Computed properties of La2AlInO6 (R-3)

This crystal was built from LaAlO3 (R-3c) by replacing 50% of the Al by In in an ordered pattern.

Method
Our DFT code relaxed the cell in r2SCAN, with our DFT code's soft PAW datasets, plane waves to 500 eV, Gaussian smearing of 0.02 eV. That geometry also served for the hybrid HSE06 (our DFT code). A copy was also relaxed with PBEsol (our DFT code) and the machine-learned potential SevenNet-0.

Computing times, on virtual CPUs of a shared AMD EPYC server
Method | k-points | One run
r2SCAN (our DFT code) | 6×6×6 | 35 s on 1 CPU
PBEsol (our DFT code) | 6×6×6 | 23 s on 1 CPU
SCAN+rVV10 (VASP) | 6×6×6 | not given
r2SCAN+D4 (our DFT code) | 6×6×6 | 24 s on 1 CPU
M06-SX (VASP) | 3×3×3 | not given
HSE06 (our DFT code) | 3×3×3 | 30 s on 1 CPU
HSE06+BSE (VASP) | 5×5×5 | not given
SevenNet-0 | n/a | under 1 s on 1 CPU
One run is the wall time to compute the 10-atom cell from scratch, at fixed geometry with those k-points, plus any analysis of its bands, orbitals and charges, which differs between methods. The time of a method with +BSE in its name includes its semilocal bands and screening, but not the run whose gap it borrows.

Structure
{"space_group": "R-3 (No. 148, hexagonal axes)", "abc_angstrom": [5.648, 5.648, 13.521], "angles": [90, 90, 120], "sites": [["O", "18f", 0.2545, 0.3566, 0.0862], ["In", "3a", 0, 0, 0], ["Al", "3b", 0, 0, 0.5], ["La", "6c", 0, 0, 0.253]]}

La has 3 O at 2.40 Å; Al has 6 O at 1.92 Å; In has 6 O at 2.14 Å.

Properties
Property | r2SCAN | HSE06 | PBEsol | SevenNet-0
Band gap (eV) | 4.91 | 5.88 | 4.15 | n/a
Formation energy (eV/atom) | −3.165 | n/a | −2.940 | −2.899
Volume per atom (Å³) | 12.45 | n/a | 12.33 | 12.80
Mean static permittivity | 30.8 | n/a | 34.3 | n/a
Harmonic-mean electron mass (m_e) | 1.033 | n/a | 0.697 | n/a
Long-wavelength refractive index | 2.10 | n/a | 2.20 | n/a

In r2SCAN the gap is indirect; the valence edge is mainly O p. Excitons were added by the Bethe-Salpeter equation (HSE06+BSE, in VASP), on PBEsol bands moved rigidly to the gap of HSE06. The equation's k-mesh and limited bands can put its refractive index 5% off, or 10% near the absorption edge. HSE06's gap is often 1 to 3 eV too narrow in a wide-gap crystal, and about 1 eV in a thin film, which puts the excitons too low by as much, and an index up to 15% too high. In HSE06+BSE, the mean refractive index at 589 nm is 2.14.

Stability
At 0 K, r2SCAN finds no imaginary vibration at the zone centre, though PBEsol finds it unstable against strain.